Relaxed structures: NaLuO2

In NaLuO2, one Na atom in 8 was replaced by Li, Mg or Pb. All runs used one cell of 32 atoms, in which the atoms and the lattice relaxed.

Li substituting for Na in NaLuO2 (I41/amd), 1 in 8, relaxed in PBE (VASP):
{"group": "I-42m", "cell": {"a": 6.372, "c": 20.13}, "sites": [["Li", "2a", 0, 0, 0], ["Lu", "4c", 0, 0.5, 0], ["Lu", "4e", 0, 0, 0.2508], ["Lu", "8i", 0.2477, 0.2477, 0.1247], ["Na", "2b", 0, 0, 0.5], ["Na", "4d", 0, 0.5, 0.25], ["Na", "8i", 0.2495, 0.2495, 0.8766], ["O", "4e", 0, 0, 0.1405], ["O", "4e", 0, 0, 0.3618], ["O", "8h", 0, 0.5, 0.1102], ["O", "8i", 0.2414, 0.2414, 0.0135], ["O", "8i", 0.25, 0.25, 0.2349]]}

Mg substituting for Na in NaLuO2 (I41/amd), 1 in 8, relaxed in PBE (VASP):
{"group": "I-42m", "cell": {"a": 6.406, "c": 20.275}, "sites": [["Lu", "4c", 0, 0.5, 0], ["Lu", "4e", 0, 0, 0.2501], ["Lu", "8i", 0.2494, 0.2494, 0.1258], ["Mg", "2a", 0, 0, 0], ["Na", "2b", 0, 0, 0.5], ["Na", "4d", 0, 0.5, 0.25], ["Na", "8i", 0.2499, 0.2499, 0.3732], ["O", "4e", 0, 0, 0.1391], ["O", "4e", 0, 0, 0.36], ["O", "8h", 0, 0.5, 0.1095], ["O", "8i", 0.2307, 0.2307, 0.0137], ["O", "8i", 0.2496, 0.2496, 0.2347]]}

Pb substituting for Na in NaLuO2 (I41/amd), 1 in 8, spin-polarized, relaxed in PBE (VASP):
{"group": "I-42m", "cell": {"a": 6.442, "c": 20.801}, "sites": [["Lu", "4c", 0, 0.5, 0], ["Lu", "4e", 0, 0, 0.2516], ["Lu", "8i", 0.2492, 0.2492, 0.1263], ["Na", "2b", 0, 0, 0.5], ["Na", "4d", 0, 0.5, 0.25], ["Na", "8i", 0.2494, 0.2494, 0.8726], ["O", "4e", 0, 0, 0.1486], ["O", "4e", 0, 0, 0.3592], ["O", "8h", 0, 0.5, 0.1079], ["O", "8i", 0.2355, 0.2355, 0.5173], ["O", "8i", 0.2484, 0.2484, 0.7334], ["Pb", "2a", 0, 0, 0]]}
